Relaxed structures: SrPtZn

In SrPtZn, every Pt atom was replaced by Cu, Rh or Ag. Each began in the structure of SrPtZn, and the atoms and the lattice relaxed within its symmetry.

SrPtZn (P4/nmm), relaxed in r2SCAN+rVV10:
{"group": "P4/nmm", "origin": 2, "cell": {"a": 4.331, "c": 7.178}, "sites": [["Pt", "2c", 0.25, 0.25, 0.1982], ["Sr", "2c", 0.25, 0.25, 0.6626], ["Zn", "2a", 0.25, 0.75, 0]]}

SrCuZn (P4/nmm), relaxed in r2SCAN:
{"group": "P4/nmm", "origin": 2, "cell": {"a": 4.379, "c": 7.353}, "sites": [["Cu", "2c", 0.25, 0.25, 0.1713], ["Sr", "2c", 0.25, 0.25, 0.6773], ["Zn", "2a", 0.25, 0.75, 0]]}

SrCuZn (P4/nmm), relaxed in PBEsol:
{"group": "P4/nmm", "origin": 2, "cell": {"a": 4.313, "c": 7.287}, "sites": [["Cu", "2c", 0.25, 0.25, 0.1786], ["Sr", "2c", 0.25, 0.25, 0.6744], ["Zn", "2a", 0.25, 0.75, 0]]}

SrCuZn (P4/nmm), relaxed in r2SCAN+rVV10:
{"group": "P4/nmm", "origin": 2, "cell": {"a": 4.357, "c": 7.275}, "sites": [["Cu", "2c", 0.25, 0.25, 0.1735], ["Sr", "2c", 0.25, 0.25, 0.6751], ["Zn", "2a", 0.25, 0.75, 0]]}

SrRhZn (P4/nmm), relaxed in PBEsol:
{"group": "P4/nmm", "origin": 2, "cell": {"a": 4.232, "c": 7.188}, "sites": [["Rh", "2c", 0.25, 0.25, 0.196], ["Sr", "2c", 0.25, 0.25, 0.6661], ["Zn", "2a", 0.25, 0.75, 0]]}

SrRhZn (P4/nmm), relaxed in r2SCAN+rVV10:
{"group": "P4/nmm", "origin": 2, "cell": {"a": 4.275, "c": 7.166}, "sites": [["Rh", "2c", 0.25, 0.25, 0.1917], ["Sr", "2c", 0.25, 0.25, 0.666], ["Zn", "2a", 0.25, 0.75, 0]]}

SrAgZn (P4/nmm), relaxed in PBEsol:
{"group": "P4/nmm", "origin": 2, "cell": {"a": 4.517, "c": 7.311}, "sites": [["Ag", "2c", 0.25, 0.25, 0.1952], ["Sr", "2c", 0.25, 0.25, 0.6739], ["Zn", "2a", 0.25, 0.75, 0]]}

SrAgZn (P4/nmm), relaxed in r2SCAN+rVV10:
{"group": "P4/nmm", "origin": 2, "cell": {"a": 4.552, "c": 7.329}, "sites": [["Ag", "2c", 0.25, 0.25, 0.1926], ["Sr", "2c", 0.25, 0.25, 0.6742], ["Zn", "2a", 0.25, 0.75, 0]]}

SrAgZn (P4/nmm), held on the lattice of SrPtZn, relaxed in r2SCAN:
{"group": "P4/nmm", "origin": 2, "cell": {"a": 4.364, "c": 7.195}, "sites": [["Ag", "2c", 0.25, 0.25, 0.2043], ["Sr", "2c", 0.25, 0.25, 0.6668], ["Zn", "2a", 0.25, 0.75, 0]]}

SrAgZn (P4/nmm), held on the lattice of SrPtZn, relaxed in PBEsol:
{"group": "P4/nmm", "origin": 2, "cell": {"a": 4.32, "c": 7.129}, "sites": [["Ag", "2c", 0.25, 0.25, 0.2075], ["Sr", "2c", 0.25, 0.25, 0.6662], ["Zn", "2a", 0.25, 0.75, 0]]}

SrAgZn (P4/nmm), held on the lattice of SrPtZn, relaxed in r2SCAN+rVV10:
{"group": "P4/nmm", "origin": 2, "cell": {"a": 4.331, "c": 7.179}, "sites": [["Ag", "2c", 0.25, 0.25, 0.2057], ["Sr", "2c", 0.25, 0.25, 0.6658], ["Zn", "2a", 0.25, 0.75, 0]]}
